Relaxed structures: Rb2Ag2ZrSe2Te2

In Rb2Ag2ZrSe2Te2, one Rb atom in 8 was replaced by K, Cs or Ba. All runs used one cell of 36 atoms, in which the atoms and the lattice relaxed.

Rb2Ag2ZrSe2Te2 (C2), relaxed in vdW-DF3-opt1 (Quantum ESPRESSO):
{"group": "C2", "cell": {"a": 6.299, "b": 14.165, "c": 6.293, "beta": 91.72}, "sites": [["Ag", "2a", 0, 0.2359, 0], ["Ag", "2b", 0, 0.7388, 0.5], ["Rb", "4c", 0.2371, 0.0024, 0.741], ["Se", "4c", 0.2255, 0.6304, 0.7726], ["Te", "4c", 0.2439, 0.3536, 0.7479], ["Zr", "2a", 0, 0.7376, 0]]}

K substituting for Rb in Rb2Ag2ZrSe2Te2 (C2), 1 in 8, relaxed in r2SCAN (our DFT code):
36
Lattice="-3.4046 7.2286 6.3658 -3.3536 -7.2515 6.4186 12.7936 -0.045 -0.0225" pbc="T T T"
Rb 4.804 0.006 1.643
Rb 11.24 0.016 1.654
Ag 3.083 3.438 3.168
Ag 9.492 3.431 3.164
Rb 7.812 -0.042 4.716
Te 4.659 -2.206 4.79
Te -1.698 -2.139 4.811
K 1.487 -0.111 4.844
Te 7.826 5.032 4.768
Te 1.437 5.055 4.772
Se 7.7 -5.341 4.947
Se -1.934 1.938 4.948
Se 4.44 1.872 4.917
Se 1.294 -5.329 4.962
Ag 6.189 3.377 6.346
Zr -0.164 -3.815 6.396
Ag 3.034 -3.841 6.398
Zr 6.228 -3.843 6.382
Ag 9.435 -3.822 6.365
Ag -0.204 3.436 6.379
Zr 2.986 3.39 6.352
Zr 9.394 3.396 6.361
Se 4.767 -5.354 7.816
Se -1.648 -5.316 7.813
Se 1.514 1.878 7.774
Se 7.927 1.883 7.786
Te 1.409 -2.199 8.001
Te 7.791 -2.207 7.975
Rb -1.757 0.02 8.04
Rb 4.645 -0.007 8.037
Te 4.56 5.012 7.951
Te -1.832 5.075 7.985
Ag 2.899 3.4 9.548
Ag -3.481 3.444 9.574
Rb -5.17 -0.019 11.135
Rb 1.229 -0.049 11.133

K substituting for Rb in Rb2Ag2ZrSe2Te2 (C2), 1 in 8, relaxed in PBEsol (our DFT code):
36
Lattice="-3.3429 7.0724 6.2699 -3.3064 -7.0871 6.3059 12.5719 -0.0319 -0.0303" pbc="T T T"
Rb 4.73 0.009 1.603
Rb 11.043 0.018 1.604
Ag 3.035 3.364 3.119
Ag 9.331 3.359 3.109
Rb 7.66 -0.02 4.64
Te -1.707 -2.075 4.705
Te 4.546 -2.127 4.681
K 1.421 -0.067 4.747
Te 7.668 4.948 4.663
Te 1.389 4.968 4.674
Se 7.583 -5.23 4.835
Se 4.393 1.825 4.819
Se -1.871 1.875 4.85
Se 1.289 -5.224 4.855
Ag 6.085 3.311 6.244
Ag -3.309 -3.701 6.284
Zr -0.169 -3.722 6.287
Ag 2.973 -3.748 6.285
Zr 6.113 -3.741 6.268
Zr 2.939 3.33 6.252
Zr 9.234 3.336 6.252
Ag -0.198 3.359 6.277
Se -1.647 -5.213 7.708
Se 4.653 -5.24 7.702
Se 1.47 1.832 7.676
Se 7.77 1.836 7.679
Te 4.508 4.937 7.843
Te 1.398 -2.121 7.883
Te 7.673 -2.126 7.857
Rb -1.728 0.02 7.903
Rb 4.559 0 7.892
Te -1.777 4.986 7.877
Ag 2.85 3.34 9.394
Ag -3.423 3.372 9.421
Rb 1.192 -0.023 10.948
Rb -5.096 -0.003 10.957

K substituting for Rb in Rb2Ag2ZrSe2Te2 (C2), 1 in 8, relaxed in HSE06 (our DFT code):
36
Lattice="-3.4462 7.2548 6.4005 -3.3744 -7.2921 6.4808 12.8889 -0.0633 -0.0347" pbc="T T T"
Rb 4.82 -0.024 1.634
Rb 11.32 -0.014 1.645
Ag 3.093 3.438 3.179
Ag 9.549 3.432 3.168
Te 4.714 -2.234 4.841
Rb 7.89 -0.101 4.767
Te 7.894 5.035 4.803
Te 1.458 5.059 4.809
Te -1.687 -2.155 4.867
K 1.531 -0.185 4.921
Se 7.735 -5.363 4.998
Se 1.283 -5.342 5.019
Se 4.442 1.884 4.961
Se -1.988 1.961 4.995
Ag 3.054 -3.86 6.447
Zr 6.272 -3.874 6.426
Zr -0.168 -3.837 6.445
Ag 9.502 -3.846 6.403
Zr 2.993 3.393 6.386
Ag 6.221 3.39 6.378
Zr 9.448 3.395 6.389
Ag -0.22 3.45 6.412
Se 4.816 -5.379 7.847
Se -1.649 -5.331 7.844
Se 1.526 1.889 7.796
Se 7.987 1.889 7.803
Te 7.826 -2.245 8.019
Te 4.557 5.011 7.983
Te -1.876 5.082 8.022
Te 1.398 -2.234 8.055
Rb -1.791 -0.005 8.086
Rb 4.66 -0.043 8.08
Ag 2.902 3.397 9.605
Ag -3.521 3.454 9.637
Rb -5.186 -0.076 11.239
Rb 1.259 -0.117 11.234

Cs substituting for Rb in Rb2Ag2ZrSe2Te2 (C2), 1 in 8, relaxed in r2SCAN (our DFT code):
36
Lattice="-3.3652 7.2918 6.4283 -3.4117 -7.2819 6.3924 12.8304 0.041 -0.0218" pbc="T T T"
Rb 4.825 0.027 1.637
Rb 11.216 0.023 1.622
Ag 3.137 3.498 3.209
Ag 9.532 3.525 3.193
Cs 1.379 0.066 4.692
Rb 7.816 0.065 4.749
Te -1.788 -2.212 4.795
Te 4.673 -2.152 4.797
Te 1.472 5.112 4.812
Te 7.892 5.15 4.802
Se 1.286 -5.312 4.962
Se 7.69 -5.307 4.963
Se -1.921 1.952 4.983
Se 4.539 2.011 4.997
Ag -3.407 -3.838 6.412
Zr -0.192 -3.815 6.392
Ag 3.016 -3.783 6.385
Zr 6.227 -3.794 6.393
Ag -0.165 3.462 6.402
Zr 3.052 3.504 6.423
Ag 6.255 3.532 6.419
Zr 9.449 3.502 6.393
Se -1.647 -5.327 7.826
Se 4.749 -5.294 7.821
Se 7.983 2.001 7.833
Se 1.59 2.003 7.867
Te 1.363 -2.168 7.992
Te 7.791 -2.152 7.986
Rb 4.635 0.036 8.043
Te -1.806 5.094 7.994
Te 4.605 5.162 8.01
Rb -1.79 0.007 8.053
Ag -3.467 3.497 9.616
Ag 2.971 3.532 9.623
Rb 1.224 0.066 11.146
Rb -5.186 0.036 11.164

Cs substituting for Rb in Rb2Ag2ZrSe2Te2 (C2), 1 in 8, relaxed in PBEsol (our DFT code):
36
Lattice="-3.3157 7.1303 6.3166 -3.3507 -7.1222 6.2889 12.6003 0.0308 -0.0325" pbc="T T T"
Rb 4.747 0.028 1.6
Rb 11.029 0.025 1.581
Ag 3.072 3.415 3.148
Ag 9.356 3.437 3.128
Cs 1.348 0.055 4.626
Te -1.779 -2.142 4.694
Te 4.559 -2.094 4.688
Rb 7.669 0.053 4.668
Te 1.413 5.015 4.702
Te 7.718 5.048 4.688
Se 7.572 -5.216 4.847
Se 1.282 -5.218 4.854
Se -1.87 1.892 4.874
Se 4.468 1.939 4.878
Ag -3.348 -3.757 6.304
Zr -0.193 -3.731 6.285
Ag 2.958 -3.713 6.275
Zr 6.111 -3.715 6.278
Ag -0.172 3.381 6.291
Zr 2.986 3.423 6.305
Ag 6.133 3.438 6.298
Zr 9.272 3.42 6.273
Se -1.648 -5.23 7.718
Se 4.636 -5.205 7.706
Se 1.524 1.932 7.746
Se 7.807 1.928 7.711
Te 1.362 -2.106 7.878
Te 7.672 -2.094 7.866
Rb -1.751 0.014 7.908
Rb 4.556 0.035 7.894
Te -1.756 4.999 7.884
Te 4.538 5.055 7.89
Ag -3.416 3.414 9.452
Ag 2.901 3.441 9.45
Rb -5.108 0.032 10.985
Rb 1.187 0.054 10.962

Cs substituting for Rb in Rb2Ag2ZrSe2Te2 (C2), 1 in 8, relaxed in vdW-DF3-opt1 (Quantum ESPRESSO):
36
Lattice="-3.3193 7.113 6.3196 -3.3509 -7.1077 6.2968 12.6167 0.0276 -0.0276" pbc="T T T"
Rb 4.768 0.046 1.618
Rb 11.064 0.042 1.607
Ag 9.364 3.426 3.133
Ag 3.075 3.401 3.151
Cs 1.342 0.057 4.626
Te -1.787 -2.115 4.706
Te 4.569 -2.064 4.703
Rb 7.665 0.064 4.661
Te 1.412 5.028 4.713
Te 7.724 5.062 4.703
Se 1.281 -5.236 4.858
Se 7.578 -5.24 4.856
Se -1.884 1.857 4.873
Se 4.471 1.904 4.884
Zr -0.189 -3.726 6.291
Ag 2.966 -3.725 6.282
Zr 6.123 -3.713 6.289
Ag 9.266 -3.747 6.285
Ag -0.172 3.346 6.292
Zr 2.991 3.41 6.312
Ag 6.142 3.407 6.308
Zr 9.283 3.405 6.281
Se -1.639 -5.251 7.723
Se 4.649 -5.225 7.717
Se 7.823 1.889 7.722
Se 1.533 1.896 7.756
Te 1.371 -2.079 7.885
Te 7.691 -2.068 7.872
Rb -1.728 0.033 7.93
Rb 4.583 0.049 7.918
Te -1.752 5.011 7.879
Te 4.549 5.068 7.892
Ag -3.418 3.404 9.458
Ag 2.911 3.427 9.46
Rb -5.124 0.043 10.979
Rb 1.177 0.063 10.963

Cs substituting for Rb in Rb2Ag2ZrSe2Te2 (C2), 1 in 8, relaxed in HSE06 (our DFT code):
36
Lattice="-3.3882 7.3312 6.4855 -3.4514 -7.3112 6.4294 12.9232 0.0556 -0.0357" pbc="T T T"
Rb 4.836 -0.006 1.616
Rb 11.256 -0.011 1.591
Ag 3.166 3.533 3.234
Ag 9.608 3.555 3.212
Cs 1.389 0.071 4.726
Te -1.789 -2.221 4.837
Te 4.716 -2.154 4.831
Rb 7.886 0.057 4.791
Te 7.969 5.183 4.841
Te 1.503 5.146 4.862
Se 1.269 -5.31 5.015
Se 7.721 -5.296 5.008
Se -1.944 1.988 5.051
Se 4.552 2.053 5.053
Zr -0.203 -3.818 6.434
Ag 3.028 -3.774 6.421
Zr 6.262 -3.789 6.425
Ag -3.44 -3.837 6.457
Zr -3.404 3.488 6.468
Ag -0.167 3.512 6.459
Zr 3.074 3.541 6.468
Ag 6.299 3.577 6.459
Se 4.793 -5.282 7.846
Se -1.648 -5.321 7.864
Se 1.62 2.046 7.902
Se 8.06 2.049 7.862
Te 1.34 -2.164 8.021
Te 7.814 -2.146 8.014
Te -1.848 5.127 8.048
Rb -1.84 -0.03 8.082
Rb 4.633 0.011 8.063
Te 4.616 5.196 8.052
Ag -3.499 3.52 9.692
Ag 2.986 3.567 9.691
Rb 1.234 0.063 11.237
Rb -5.223 0.023 11.269

Ba substituting for Rb in Rb2Ag2ZrSe2Te2 (C2), 1 in 8, spin-polarized, relaxed in r2SCAN (our DFT code):
36
Lattice="-3.4117 7.2352 6.3225 -3.2974 -7.2532 6.4029 12.7513 -0.101 0.0038" pbc="T T T"
Rb 4.838 -0.006 1.611
Rb 11.175 -0.025 1.639
Ag 3.089 3.408 3.145
Ag 9.475 3.397 3.164
Rb 7.831 -0.097 4.712
Te 1.429 5.052 4.724
Te 4.646 -2.219 4.778
Te -1.582 -2.037 4.827
Te 7.784 4.982 4.762
Se 1.324 -5.383 4.934
Se 7.71 -5.365 4.921
Se 4.364 1.777 4.891
Se -1.911 1.959 4.926
Ba 1.521 -0.272 4.966
Ag -3.296 -3.75 6.329
Ag 6.156 3.298 6.318
Zr 2.963 3.39 6.306
Zr -0.147 -3.906 6.395
Ag 3.035 -3.873 6.394
Zr 6.232 -3.879 6.361
Zr -3.39 3.462 6.359
Ag -0.206 3.466 6.365
Se 1.484 1.824 7.69
Se -1.663 -5.358 7.835
Se 4.778 -5.384 7.802
Se 7.898 1.839 7.781
Te 1.442 -2.163 7.947
Te 7.798 -2.234 7.943
Te 4.552 4.967 7.919
Te -1.832 5.109 7.977
Rb -1.788 0.02 8.056
Rb 4.703 -0.009 8.079
Ag 2.862 3.36 9.494
Ag -3.485 3.453 9.555
Rb 1.259 -0.076 11.071
Rb -5.128 -0.04 11.09

Ba substituting for Rb in Rb2Ag2ZrSe2Te2 (C2), 1 in 8, spin-polarized, relaxed in PBEsol (our DFT code):
36
Lattice="-3.3396 7.0699 6.2326 -3.274 -7.0851 6.284 12.544 -0.0575 -0.0098" pbc="T T T"
Rb 4.77 0.013 1.576
Rb 10.977 -0.011 1.569
Ag 9.332 3.33 3.106
Ag 3.02 3.358 3.111
Rb 7.667 -0.037 4.627
Te 4.522 -2.11 4.657
Te -1.632 -2.013 4.711
Te 7.648 4.909 4.654
Te 1.384 4.987 4.651
Se 1.296 -5.263 4.836
Se 7.588 -5.232 4.816
Ba 1.458 -0.175 4.832
Se 4.331 1.753 4.792
Se -1.825 1.867 4.825
Ag 2.965 -3.758 6.246
Zr 6.105 -3.745 6.241
Ag 6.071 3.248 6.218
Zr 2.932 3.341 6.215
Zr -0.166 -3.775 6.281
Ag -3.28 -3.681 6.252
Zr -3.313 3.367 6.253
Ag -0.186 3.366 6.257
Se 1.463 1.772 7.595
Se -1.659 -5.242 7.716
Se 4.651 -5.243 7.674
Se 7.769 1.814 7.673
Te 1.41 -2.094 7.825
Te 7.667 -2.122 7.824
Te 4.517 4.909 7.812
Rb -1.762 0.02 7.918
Rb 4.619 0.016 7.925
Te -1.768 5.02 7.856
Ag 2.832 3.315 9.343
Ag -3.392 3.384 9.395
Rb -5.077 -0.02 10.913
Rb 1.22 -0.037 10.898

Ba substituting for Rb in Rb2Ag2ZrSe2Te2 (C2), 1 in 8, spin-polarized, relaxed in HSE06 (our DFT code):
36
Lattice="-3.5163 7.2399 6.297 -3.2726 -7.3483 6.5484 12.8697 -0.2147 -0.013" pbc="T T T"
Rb 4.881 -0.025 1.602
Rb 11.335 -0.071 1.689
Ag 3.076 3.348 3.096
Ag 9.477 3.344 3.134
Te 1.425 4.987 4.718
Rb 7.998 -0.359 4.798
Te 7.815 4.91 4.796
Te 4.746 -2.351 4.875
Te -1.51 -2.047 4.932
Se 4.313 1.703 4.886
Se -2.056 2.001 4.925
Se 1.344 -5.475 5.008
Se 7.765 -5.485 4.991
Ba 1.611 -0.547 5.127
Ag 6.149 3.199 6.316
Zr 2.916 3.294 6.291
Ag -0.278 3.442 6.35
Zr 6.31 -4.022 6.446
Ag 9.581 -3.991 6.373
Zr 9.372 3.257 6.369
Zr -0.126 -4.02 6.479
Ag 3.087 -3.993 6.498
Se 1.423 1.774 7.664
Se 7.917 1.727 7.757
Se 4.861 -5.524 7.866
Se -1.677 -5.444 7.881
Te 4.503 4.853 7.908
Te 7.882 -2.422 8.04
Te -1.907 5.06 8.01
Te 1.49 -2.282 8.068
Rb -1.799 -0.02 8.126
Rb 4.764 -0.129 8.169
Ag 2.838 3.241 9.514
Ag -3.575 3.4 9.603
Rb 1.307 -0.323 11.221
Rb -5.111 -0.24 11.257
